CdZnAl4O8 (C2/m)

CdZnAl4O8 was derived from CdZnGa4O8 (C2/m; itself made from CdIn2O4 by substitution) by replacing Ga by Al.

Method
Structure relaxed by PBE in the program VASP. Also run on that structure: the hybrid HSE06@PBE (GPAW) and r2SCAN (GPAW). Relaxed separately: the machine-learned potential MACE-MPA-0.

Computing times, on virtual CPUs of a shared server
Method | k-points | One run
PBE (VASP) | 5×5×5 | not given
r2SCAN (GPAW) | 5×5×5 | 8 min on 8 CPUs
HSE06@PBE (GPAW) | 3×3×3 | 5.8 min on 4 CPUs
MACE-MPA-0 | n/a | 1 s on 1 CPU
One run is the wall time to compute the 14-atom cell from scratch, at fixed geometry with those k-points, plus any analysis of its bands, orbitals and charges, which differs between methods.

Structure
data_CdZnAl4O8
_symmetry_space_group_name_H-M 'C2/m'
_symmetry_Int_Tables_number 12
_cell_length_a 10.1
_cell_length_b 5.959
_cell_length_c 5.802
_cell_angle_alpha 90
_cell_angle_beta 123.74
_cell_angle_gamma 90
loop_
_atom_site_label
_atom_site_fract_x
_atom_site_fract_y
_atom_site_fract_z
O1 0.7414 0 0.2476
O2 0.2643 0 0.2862
O3 0.0231 0.2639 0.2867
Zn1 0 0 0.5
Al1 0.3889 0 0.145
Al2 0.25 0.25 0.5
Cd1 0 0 0

Zn has 6 O at 2.09 to 2.17 Å; Cd has 6 O at 2.21 to 2.23 Å.

Properties
Property | Method and value
Band gap (eV) | PBE gives 2.42, HSE06@PBE gives 4.09, r2SCAN gives 3.12
Formation energy (eV/atom) | PBE gives −2.364, MACE-MPA-0 gives −2.508
Volume per atom (Å³) | PBE gives 10.37, MACE-MPA-0 gives 10.39
Bulk modulus (GPa) | MACE-MPA-0 gives 186
Harmonic-mean electron mass (m_e) | PBE gives 0.302

In PBE the gap is nearly direct; the valence edge is mainly O p; the conduction edge is mainly O s and Al s.

Stability
At 0 K, MACE-MPA-0 finds no imaginary vibration at the zone centre.